Relaxed structures: TiHfCN

One point defect at a time was put into TiHfCN: C vacancy; N vacancy; Ti vacancy. The perfect cell has 28 atoms. Its lattice was held, and the atoms relaxed.

A neutral C vacancy in TiHfCN (R3m), 28-atom cell, relaxed in PBEsol (VASP):
{"group": "R3", "cell": {"a": 8.265, "c": 15.249}, "sites": [["C", "9b", 0.0488, 0.8087, 0.27], ["C", "9b", 0.142, 0.4262, 0.6028], ["Hf", "3a", 0, 0, 0.3566], ["Hf", "9b", 0.047, 0.8093, 0.0227], ["Hf", "9b", 0.1365, 0.4233, 0.3603], ["N", "3a", 0, 0, 0.1101], ["N", "9b", 0.0469, 0.8074, 0.7773], ["N", "9b", 0.1414, 0.429, 0.1108], ["Ti", "3a", 0, 0, 0.8591], ["Ti", "9b", 0.0472, 0.795, 0.5208], ["Ti", "9b", 0.1409, 0.4282, 0.8591]]}

A neutral N vacancy in TiHfCN (R3m), 28-atom cell, relaxed in PBEsol (VASP):
{"group": "R3", "cell": {"a": 8.265, "c": 15.249}, "sites": [["C", "3a", 0, 0, 0.7457], ["C", "9b", 0.0467, 0.8086, 0.4119], ["C", "9b", 0.1419, 0.4276, 0.746], ["Hf", "3a", 0, 0, 0.4993], ["Hf", "9b", 0.047, 0.8042, 0.1648], ["Hf", "9b", 0.1418, 0.4292, 0.5007], ["N", "9b", 0.0478, 0.8093, 0.9199], ["N", "9b", 0.142, 0.4281, 0.2529], ["Ti", "3a", 0, 0, 0.0005], ["Ti", "9b", 0.045, 0.8074, 0.6677], ["Ti", "9b", 0.13, 0.4163, 0.0032]]}

A neutral Ti vacancy in TiHfCN (R3m), 28-atom cell, relaxed in PBEsol (VASP):
{"group": "R3", "cell": {"a": 8.265, "c": 15.249}, "sites": [["C", "3a", 0, 0, 0.7472], ["C", "9b", 0.0456, 0.8078, 0.4122], ["C", "9b", 0.133, 0.415, 0.7467], ["Hf", "3a", 0, 0, 0.4998], ["Hf", "9b", 0.0495, 0.8146, 0.163], ["Hf", "9b", 0.149, 0.4324, 0.5054], ["N", "3a", 0, 0, 0.25], ["N", "9b", 0.0512, 0.7981, 0.9161], ["N", "9b", 0.1406, 0.4286, 0.2537], ["Ti", "9b", 0.0497, 0.808, 0.669], ["Ti", "9b", 0.1371, 0.4223, 0.0012]]}
